Relaxed structures: CaLa2ZrO6

In CaLa2ZrO6, one La atom in 6 (site 2 of 2) was replaced by Ce or Hf. All runs used one cell of 30 atoms, in which the atoms and the lattice relaxed.

Ce substituting for La (site 2 of 2) in CaLa2ZrO6 (R3), 1 in 6, spin-polarized, relaxed in PBEsol (VASP):
30
Lattice="2.9467 5.1038 0 2.9467 -5.1038 0 0 0 -14.6812" pbc="T T T"
Ca 0 0 -14.653
O 3.642 -3.154 -13.7
O 1.341 -1.577 -13.7
O 3.857 -0.373 -13.7
La 2.947 1.701 -13.155
Zr 2.947 -1.701 -12.282
O 2.267 0.014 -11.331
O 4.748 1.956 -11.331
O 1.825 3.134 -11.331
Ce 0 0 -10.644
Ca 2.947 1.701 -9.805
O 4.285 0.138 -8.818
O 0.924 1.324 -8.818
O 3.631 3.642 -8.818
La 2.947 -1.701 -8.269
Zr 0 0 -7.395
O 2.312 -3.382 -6.445
O 4.72 -1.41 -6.445
O 1.808 -0.311 -6.445
La 2.947 1.701 -5.791
Ca 2.947 -1.701 -4.894
O 3.632 0.234 -3.907
O 1.334 1.841 -3.907
O 3.874 3.028 -3.907
La 0 0 -3.345
Zr 2.947 1.701 -2.493
O 1.77 0.3 -1.533
O 4.749 1.383 -1.533
O 2.322 3.421 -1.533
La 2.947 -1.701 -0.901

Ce substituting for La (site 2 of 2) in CaLa2ZrO6 (R3), 1 in 6, spin-polarized, relaxed in r2SCAN (VASP):
30
Lattice="2.9655 5.1364 0 2.9655 -5.1364 0 0 0 -14.7804" pbc="T T T"
Ca 0 0 -14.767
O 3.66 -3.18 -13.786
O 1.347 -1.58 -13.786
O 3.889 -0.377 -13.786
La 2.965 1.712 -13.263
Zr 2.965 -1.712 -12.371
O 2.295 0.002 -11.401
O 4.782 1.986 -11.401
O 1.82 3.148 -11.401
Ce 0 0 -10.733
Ca 2.965 1.712 -9.88
O 4.31 0.146 -8.863
O 0.937 1.33 -8.863
O 3.649 3.66 -8.863
La 2.965 -1.712 -8.343
Zr 0 0 -7.445
O 2.33 -3.416 -6.48
O 4.759 -1.41 -6.48
O 1.807 -0.31 -6.48
La 2.965 1.712 -5.842
Ca 2.965 -1.712 -4.937
O 3.65 0.232 -3.925
O 1.341 1.859 -3.925
O 3.905 3.045 -3.925
La 0 0 -3.388
Zr 2.965 1.712 -2.515
O 1.79 0.309 -1.539
O 4.769 1.395 -1.539
O 2.338 3.432 -1.539
La 2.965 -1.712 -0.92

Hf substituting for La (site 2 of 2) in CaLa2ZrO6 (R3), 1 in 6, spin-polarized, relaxed in PBEsol (VASP):
30
Lattice="2.9379 5.0886 0 2.9379 -5.0886 0 0 0 -14.4439" pbc="T T T"
Ca 0 0 -14.222
O 3.653 -3.102 -13.431
O 1.363 -1.613 -13.431
O 3.797 -0.374 -13.431
La 2.938 1.696 -13.06
Zr 2.938 -1.696 -12
O 1.874 0.073 -11.194
O 4.875 1.586 -11.194
O 2.065 3.429 -11.194
Hf 0 0 -10.353
Ca 2.938 1.696 -9.779
O 4.324 0.145 -8.811
O 0.902 1.272 -8.811
O 3.588 3.672 -8.811
La 2.938 -1.696 -8.283
Zr 0 0 -7.291
O 2.283 -3.369 -6.405
O 4.714 -1.427 -6.405
O 1.816 -0.292 -6.405
La 2.938 1.696 -5.679
Ca 2.938 -1.696 -4.85
O 3.62 0.22 -3.816
O 1.318 1.843 -3.816
O 3.875 3.025 -3.816
La 0 0 -3.178
Zr 2.938 1.696 -2.399
O 1.747 0.349 -1.403
O 4.7 1.338 -1.403
O 2.367 3.401 -1.403
La 2.938 -1.696 -0.82

Hf substituting for La (site 2 of 2) in CaLa2ZrO6 (R3), 1 in 6, spin-polarized, relaxed in r2SCAN (VASP):
30
Lattice="2.9575 5.1226 0 2.9575 -5.1226 0 0 0 -14.5008" pbc="T T T"
Ca 0 0 -14.255
O 3.679 -3.112 -13.482
O 1.381 -1.63 -13.482
O 3.813 -0.381 -13.482
La 2.958 1.708 -13.172
Zr 2.958 -1.708 -12.031
O 1.861 0.081 -11.256
O 4.915 1.571 -11.256
O 2.097 3.471 -11.256
Hf 0 0 -10.402
Ca 2.958 1.708 -9.849
O 4.357 0.155 -8.845
O 0.913 1.271 -8.845
O 3.602 3.696 -8.845
La 2.958 -1.708 -8.343
Zr 0 0 -7.322
O 2.299 -3.407 -6.419
O 4.759 -1.428 -6.419
O 1.815 -0.287 -6.419
La 2.958 1.708 -5.711
Ca 2.958 -1.708 -4.875
O 3.639 0.215 -3.813
O 1.324 1.864 -3.813
O 3.909 3.044 -3.813
La 0 0 -3.188
Zr 2.958 1.708 -2.405
O 1.764 0.368 -1.386
O 4.714 1.344 -1.386
O 2.394 3.411 -1.386
La 2.958 -1.708 -0.832
